Crystal record: LiCaAuAl (F-43m)

LiCaAuAl was built from LiCaAgAl (F-43m; itself made from LiCa2Ga by substitution) by replacing Ag by Au.

How was it computed?
Structure relaxed by PBEsol in the program Quantum ESPRESSO. Relaxed separately: the machine-learned potential SevenNet-l3i5 and PBE (VASP).

Computing times, on virtual CPUs of a shared server
Method | k-points | One run
PBEsol (Quantum ESPRESSO) | 9×9×9 | 69 s on 1 CPU
PBE (VASP) | 9×9×9 | not given
SevenNet-l3i5 | n/a | under 1 s on 1 CPU
One run is the wall time to compute the 4-atom cell from scratch, at fixed geometry with those k-points, plus any analysis of its bands, orbitals and charges, which differs between methods.

A machine-learned potential finds that this structure, once disturbed, distorts and gains at least 109 meV per atom. The density of states is a broadened average over interpolated bands, and can be 20% or more from the value at the Fermi level itself. The Fermi velocity is from interpolated bands, which at times puts it 10 to 20% too low.

Where are the atoms?
The crystal is cubic (F-43m). Its primitive cell in extended XYZ format, in Å:
4
Lattice="0 3.3065 3.3065 3.3065 0 3.3065 3.3065 3.3065 0" pbc="T T T"
Li 0 0 0
Al 3.306 3.306 3.306
Ca 1.653 1.653 1.653
Au 4.96 4.96 4.96

What is known of its stability?
At 0 K, SevenNet-l3i5 finds no imaginary vibration in a supercell of 32 atoms.

What does the calculation predict?
Formation energy (eV/atom): PBEsol gives −0.406, SevenNet-l3i5 gives −0.436, PBE gives −0.402
Volume per atom (Å³): PBEsol gives 18.07, SevenNet-l3i5 gives 18.99, PBE gives 18.93
Bulk modulus (GPa): SevenNet-l3i5 gives 51
Density of states at E_F (states/eV per atom): PBEsol gives 0.47, PBE gives 0.49
Mean Fermi velocity (10⁵ m/s): PBEsol gives 5.2, PBE gives 5.1

It has no band gap in PBEsol.